Orthorhombic Ba4AuVO6 from first principles

The starting structure is that of Ba4AgAuO6 (Cmcm), with Ag replaced by V.

VASP relaxed the atoms and the lattice in PBE+U, with PBE PAW potentials (O, V_pv, Ba_sv_GW, Au), a 520 eV cutoff, Gaussian smearing of 0.05 eV, U = 3.25 eV on V d and 4×4×2 k-points along the computed cell's own vectors. r2SCAN was run once at that geometry, with no U, from the same starting spins. The spins are collinear and spin–orbit coupling is left out, so no moment has an orbital part. An atom's moment is the part within a sphere round it, so the atoms' moments needn't add up to the cell's. In a test, such moments on V to Ni lay typically 0.2 to 0.4 μB from measured ordered moments. In a test, a search of spin orders like the one below ended with antiparallel spins for three in four known antiferromagnets, and with parallel ones for seven in eight ferromagnets.

Computing times, on virtual CPUs of a shared Intel Xeon server
Method | k-points | Work | Runs | Total CPU time
PBE+U (VASP) | 4×4×2 | 1 cell of 24 atoms, relaxed | 5 | 4.4 h
r2SCAN (VASP) | 4×4×2 | 1 cell of 24 atoms, fixed geometry | 1 | 2 h
A total includes any relaxation, mostly from another method's geometry, and further runs for band edges, spin states, other properties or references, whose cells and meshes can differ.

A machine-learned potential finds that the relaxed structure, once disturbed, distorts and gains about 14 meV per atom or more. The PBE+U formation energy is against the pure elements, each relaxed by the same method but with no U on V. It includes the fitted corrections of Wang et al. (2021) that the Materials Project uses: −0.687 eV for each O and −1.700 eV for each V. In a test on known compounds, such values lay typically 0.05 eV per atom from measured enthalpies, and over 0.18 in one case of ten. It doesn't show whether the crystal is stable against other compounds.

The crystal is orthorhombic, Cmcm (No. 63), with a = 12.857 Å, b = 6.065 Å, c = 12.122 Å. These and the sites are of the conventional cell, and the computed one has 24 atoms.

Element | Site | Position | Spin moment in PBE+U (μB) | Spin moment in r2SCAN (μB)
O | 8g | 0.1504, 0.3404, 1/4 | 0.00 | 0.00
O | 8e | 0.1586, 0, 0 | 0.00 | 0.00
O | 8f | 0, 0.6263, 0.1338 | −0.02 | 0.00
V | 4c | 0, 0.4261, 1/4 | 1.74 | 1.60
Ba | 8g | 0.1474, 0.0828, 3/4 | 0.01 | 0.02
Ba | 8e | 0.3538, 0, 0 | 0.00 | 0.00
Au | 4a | 0, 0, 0 | 0.00 | 0.00

Property | Method and value
Net spin moment of the 24-atom cell | PBE+U gives 4.00 μB, r2SCAN gives 4.00 μB
Formation energy | PBE+U gives −2.482 eV/atom
Volume | PBE+U gives 19.69 Å³ per atom

In PBE+U the state given has parallel spins, and a gap at the computed k-points. Its spins started with sizes of 3 μB on V. The crystal was first relaxed from a start with parallel spins, and one other pattern of signs was then tried at that geometry. The first state is the one given. The other had antiparallel spins that cancel, and lay within 1 meV per atom of V of it, above or below. So small a difference leaves the true order open. The relaxation kept the symmetry of the atoms and their starting spins. Any distortions of under 0.02 Å were then averaged out.